Relaxed structures: WMoAl10

A uniaxial stress strained WMoAl10 along [11-20]. Positive strain is tensile. The atoms and the rest of the lattice relaxed, so that the only stress is the imposed one.

WMoAl10 (P312), -1% uniaxial strain along [11-20], relaxed in PBEsol (VASP):
{"group": "C2", "cell": {"a": 4.829, "b": 8.471, "c": 8.844, "beta": 90.0}, "sites": [["Al", "2a", 0, 0.0003, 0], ["Al", "2a", 0, 0.3333, 0], ["Al", "2b", 0, 0.6667, 0.5], ["Al", "2b", 0, 0.9997, 0.5], ["Al", "4c", 0.1605, 0.4999, 0.2496], ["Al", "4c", 0.1666, 0.1692, 0.2494], ["Al", "4c", 0.167, 0.831, 0.2498], ["Mo", "2a", 0, 0.6667, 0], ["W", "2b", 0, 0.3333, 0.5]]}

WMoAl10 (P312), +1% uniaxial strain along [11-20], relaxed in PBEsol (VASP):
{"group": "C2", "cell": {"a": 4.927, "b": 8.429, "c": 8.816, "beta": 90.0}, "sites": [["Al", "2a", 0, 0.3334, 0], ["Al", "2a", 0, 0.9996, 0], ["Al", "2b", 0, 0.0004, 0.5], ["Al", "2b", 0, 0.6666, 0.5], ["Al", "4c", 0.163, 0.4999, 0.2496], ["Al", "4c", 0.1708, 0.1691, 0.2498], ["Al", "4c", 0.1713, 0.831, 0.2494], ["Mo", "2a", 0, 0.6667, 0], ["W", "2b", 0, 0.3334, 0.5]]}

WMoAl10 (P312), +2% uniaxial strain along [11-20], relaxed in PBEsol (VASP):
{"group": "C2", "cell": {"a": 4.975, "b": 8.411, "c": 8.8, "beta": 90.0}, "sites": [["Al", "2a", 0, 0.3335, 0], ["Al", "2a", 0, 0.9992, 0], ["Al", "2b", 0, 0.0007, 0.5], ["Al", "2b", 0, 0.6665, 0.5], ["Al", "4c", 0.1638, 0.4999, 0.2496], ["Al", "4c", 0.1726, 0.1691, 0.25], ["Al", "4c", 0.1731, 0.831, 0.2492], ["Mo", "2a", 0, 0.6666, 0], ["W", "2b", 0, 0.3334, 0.5]]}

WMoAl10 (P312), +2% uniaxial strain along [11-20], other dimensions held, relaxed in PBEsol (VASP):
{"group": "C2", "cell": {"a": 4.975, "b": 8.449, "c": 8.83, "beta": 90.0}, "sites": [["Al", "2a", 0, 0.0007, 0], ["Al", "2a", 0, 0.6665, 0], ["Al", "2b", 0, 0.3335, 0.5], ["Al", "2b", 0, 0.9994, 0.5], ["Al", "4c", 0.163, 0.5001, 0.7504], ["Al", "4c", 0.1721, 0.8307, 0.7501], ["Al", "4c", 0.1726, 0.1692, 0.7507], ["Mo", "2a", 0, 0.3333, 0], ["W", "2b", 0, 0.6666, 0.5]]}
